Relaxed structures: LuIn3

Films of LuIn3 with (111) faces were cut to different thicknesses. Each has the bulk's composition, and bare surfaces. The in-plane lattice was held at the bulk's, and all atoms relaxed.

The (111) surface of LuIn3 (Pm-3m), 5.2 Å film, relaxed in PBEsol (VASP):
8
Lattice="6.3982 0 0 -3.1991 5.541 0 0 0 15.6121" pbc="T T F"
In 0 1.734 6.369
In -1.698 4.674 6.369
In 1.698 4.674 6.369
Lu 3.199 1.847 6.892
Lu 0 3.694 8.72
In 1.502 0.867 9.243
In 4.897 0.867 9.243
In 3.199 3.807 9.243

The (111) surface of LuIn3 (Pm-3m), 7.8 Å film, relaxed in PBEsol (VASP):
12
Lattice="6.3982 0 0 -3.1991 5.541 0 0 0 18.2241" pbc="T T F"
In 0 1.823 6.349
In -1.62 4.629 6.349
In 1.62 4.629 6.349
Lu 3.199 1.847 6.61
In 1.6 0.924 9.112
In 4.799 0.924 9.112
Lu 0 3.694 9.112
In 3.199 3.694 9.112
Lu 0 0 11.614
In 3.199 0.024 11.876
In 1.62 2.759 11.876
In 4.778 2.759 11.876

The (111) surface of LuIn3 (Pm-3m), 10.4 Å film, relaxed in PBEsol (VASP):
16
Lattice="6.3982 0 0 -3.1991 5.541 0 0 0 20.8362" pbc="T T F"
In 0 1.84 6.302
In -1.606 4.621 6.302
In 1.606 4.621 6.302
Lu 3.199 1.847 6.603
In 1.577 0.911 9.072
In 4.821 0.911 9.072
In 3.199 3.72 9.072
Lu 0 3.694 9.167
Lu 0 0 11.669
In -1.577 2.783 11.764
In 1.577 2.783 11.764
In 0 5.515 11.764
Lu 3.199 1.847 14.233
In 0 1.854 14.534
In -1.593 4.614 14.534
In 1.593 4.614 14.534
